Crystal record: InAl3N2P2 (Pm)

InAl3N2P2 was built from InGa3N2P2 (Pm; itself made from GaP by substitution) by replacing Ga by Al.

How was it computed?
We optimised the atoms and lattice with plane-wave PBE in Quantum ESPRESSO, keeping the symmetry. For comparison we relaxed it with the machine-learned potential MACE-MPA-0.

Computing times, on virtual CPUs of a shared server
Method | k-points | One run
PBE (Quantum ESPRESSO) | 5×8×5 | 2.7 min on 2 CPUs
rSCAN (VASP) | 5×8×5 | not given
MACE-MPA-0 | n/a | under 1 s on 1 CPU
One run is the wall time to compute the 8-atom cell from scratch, at fixed geometry with those k-points, plus any analysis of its bands, orbitals and charges, which differs between methods.

The formation energy's elemental references include orthorhombic P.

What does the calculation predict?
Method | Formation energy (eV/atom) | Volume per atom (Å³) | Bulk modulus (GPa)
PBE | −0.530 | 16.62 | n/a
MACE-MPA-0 | −0.627 | 16.36 | 105

It has no band gap in PBE.

What is known of its stability?
At 0 K, MACE-MPA-0 finds no imaginary vibration in a supercell of 64 atoms.

Where are the atoms?
The crystal is monoclinic, Pm (No. 6), with a = 5.907 Å, b = 3.585 Å, c = 6.279 Å, β = 90.1°. Its sites are N 1b (0.366, 1/2, 0.198), 1a (0.361, 0, 0.636); P 1a (0.859, 0, 0.330), 1b (0.901, 1/2, 0.838); Al 1a (0.452, 0, 0.337), 1b (0.044, 1/2, 0.179), 1a (0.041, 0, 0.653); In 1b (0.471, 1/2, 0.830). In has 3 N at 2.26 to 2.40 and 1 P at 2.54 Å.